Computed properties of Hf3NbC4 (Cmmm)

This crystal was modelled from Hf3TaC4 (Cmmm) by replacing Ta by Nb.

Method
Structure relaxed by r2SCAN in our DFT code. Relaxed separately: the hybrid HSE06 (our DFT code).

Computing times, on virtual CPUs of a shared AMD EPYC server
Method | k-points | One run
r2SCAN (our DFT code) | 7×7×11 | 62 s on 1 CPU
r2SCAN+rVV10 (VASP) | 7×7×11 | not given
HSE06 (our DFT code) | 6×6×9 | 60 s on 4 CPUs
One run is the wall time to compute the 8-atom cell from scratch, at fixed geometry with those k-points, plus any analysis of its bands, orbitals and charges, which differs between methods.

The formation energy's elemental references include diamond-cubic C. The resistivity is only the part that phonons cause in a perfect, ordered crystal, by the Boltzmann equation with harmonic phonons and no thermal expansion. In tests, half of 74 compounds measured 1.1 to 2 times r2SCAN's value, or 1.2 to 2.1 times PBEsol's, in part from their defects. A quarter measured more, carbides often several times as much, and a few about a third less than was computed. Spin-orbit coupling is left out, and can matter with Hf: in tests with Ta, W, Re, Ir and Pt, leaving it out put the resistivity 4 to 36% low. The mean over directions is the inverse of the mean conductivity, and is near a polycrystal's value. HSE06 tends to make a metal's bands too wide and its moments too large, so a GGA is often nearer to measurement.

Structure
The crystal is orthorhombic (Cmmm). Its primitive cell in JSON:
{"lattice_angstrom": [[3.2533, -4.5912, 0.0], [3.2533, 4.5912, 0.0], [0.0, 0.0, 3.249]], "species": ["C", "C", "C", "C", "Hf", "Hf", "Hf", "Nb"], "fractional": [[0.2551, 0.2551, 0.5], [0.7449, 0.7449, 0.5], [0.7471, 0.2529, 0.0], [0.2529, 0.7471, 0.0], [0.0, 0.0, 0.0], [0.0, 0.5, 0.5], [0.5, 0.0, 0.5], [0.5, 0.5, 0.0]]}

Properties
Property | Method and value
Formation energy (eV/atom) | r2SCAN gives −1.048, HSE06 gives −0.986
Volume per atom (Å³) | r2SCAN gives 12.13, HSE06 gives 12.07
Resistivity from phonons at 300 K (mean over directions), in μΩ cm | r2SCAN gives 16.8
Bulk modulus (GPa) | HSE06 gives 269

It has no band gap in r2SCAN, and the states at the Fermi level are mainly C p, Hf d and Nb d. It has none in HSE06 either.

Stability
At 0 K, r2SCAN finds no imaginary vibration in a supercell of 128 atoms.